Relaxed structures: Pb2Ta2O7

In Pb2Ta2O7, a fraction x of the Pb atoms was replaced by Cd. Every composition used one cell of 22 atoms with 4 of these sites, and the atoms and the lattice relaxed.

Pb2Ta2O7 (Fd-3m), relaxed in HSE06 (VASP):
{"group": "Fd-3m", "origin": 2, "cell": {"a": 10.714}, "sites": [["O", "8a", 0.125, 0.125, 0.125], ["O", "48f", 0.0596, 0.375, 0.875], ["Pb", "16c", 0, 0, 0], ["Ta", "16d", 0, 0, 0.5]]}

CdPb3Ta4O14 (R-3m), relaxed in PBEsol (VASP):
{"group": "R-3m", "cell": {"a": 7.535, "c": 18.29}, "sites": [["Cd", "3b", 0, 0, 0.5], ["O", "6c", 0, 0, 0.3876], ["O", "18h", 0.0827, 0.5414, 0.6049], ["O", "18h", 0.0874, 0.5437, 0.8543], ["Pb", "9e", 0, 0.5, 0], ["Ta", "3a", 0, 0, 0], ["Ta", "9d", 0, 0.5, 0.5]]}

CdPb3Ta4O14 (R-3m), relaxed in r2SCAN (VASP):
{"group": "R-3m", "cell": {"a": 7.55, "c": 18.368}, "sites": [["Cd", "3b", 0, 0, 0.5], ["O", "6c", 0, 0, 0.3876], ["O", "18h", 0.0834, 0.5417, 0.6046], ["O", "18h", 0.0872, 0.5436, 0.854], ["Pb", "9e", 0, 0.5, 0], ["Ta", "3a", 0, 0, 0], ["Ta", "9d", 0, 0.5, 0.5]]}

CdPbTa2O7 (Imma), relaxed in PBEsol (VASP):
{"group": "Imma", "cell": {"a": 7.401, "b": 7.494, "c": 10.576}, "sites": [["Cd", "4c", 0.25, 0.25, 0.25], ["O", "4e", 0, 0.25, 0.0605], ["O", "4e", 0, 0.25, 0.3493], ["O", "4e", 0, 0.25, 0.6839], ["O", "16j", 0.1903, 0.0621, 0.8752], ["Pb", "4b", 0, 0, 0.5], ["Ta", "4a", 0, 0, 0], ["Ta", "4d", 0.25, 0.25, 0.75]]}

CdPbTa2O7 (Imma), relaxed in r2SCAN (VASP):
{"group": "Imma", "cell": {"a": 7.43, "b": 7.5, "c": 10.605}, "sites": [["Cd", "4c", 0.25, 0.25, 0.25], ["O", "4e", 0, 0.25, 0.0604], ["O", "4e", 0, 0.25, 0.3493], ["O", "4e", 0, 0.25, 0.6848], ["O", "16j", 0.1896, 0.0621, 0.875], ["Pb", "4b", 0, 0, 0.5], ["Ta", "4a", 0, 0, 0], ["Ta", "4d", 0.25, 0.25, 0.75]]}

Cd3PbTa4O14 (R-3m), relaxed in PBEsol (VASP):
{"group": "R-3m", "cell": {"a": 7.381, "c": 18.243}, "sites": [["Cd", "9d", 0, 0.5, 0.5], ["O", "6c", 0, 0, 0.1373], ["O", "18h", 0.0769, 0.5384, 0.3554], ["O", "18h", 0.0796, 0.5398, 0.1046], ["Pb", "3a", 0, 0, 0], ["Ta", "3b", 0, 0, 0.5], ["Ta", "9e", 0, 0.5, 0]]}

Cd3PbTa4O14 (R-3m), relaxed in r2SCAN (VASP):
{"group": "R-3m", "cell": {"a": 7.403, "c": 18.258}, "sites": [["Cd", "9d", 0, 0.5, 0.5], ["O", "6c", 0, 0, 0.1374], ["O", "18h", 0.0779, 0.539, 0.3554], ["O", "18h", 0.08, 0.54, 0.1046], ["Pb", "3a", 0, 0, 0], ["Ta", "3b", 0, 0, 0.5], ["Ta", "9e", 0, 0.5, 0]]}

Cd2Ta2O7 (Fd-3m), relaxed in HSE06 (VASP):
{"group": "Fd-3m", "origin": 2, "cell": {"a": 10.406}, "sites": [["Cd", "16c", 0, 0, 0], ["O", "8a", 0.125, 0.125, 0.125], ["O", "48f", 0.0669, 0.375, 0.875], ["Ta", "16d", 0, 0, 0.5]]}

Cd2Ta2O7 (Fd-3m), relaxed in r2SCAN (VASP):
{"group": "Fd-3m", "origin": 2, "cell": {"a": 10.414}, "sites": [["Cd", "16c", 0, 0, 0], ["O", "8a", 0.125, 0.125, 0.125], ["O", "48f", 0.0678, 0.375, 0.875], ["Ta", "16d", 0, 0, 0.5]]}
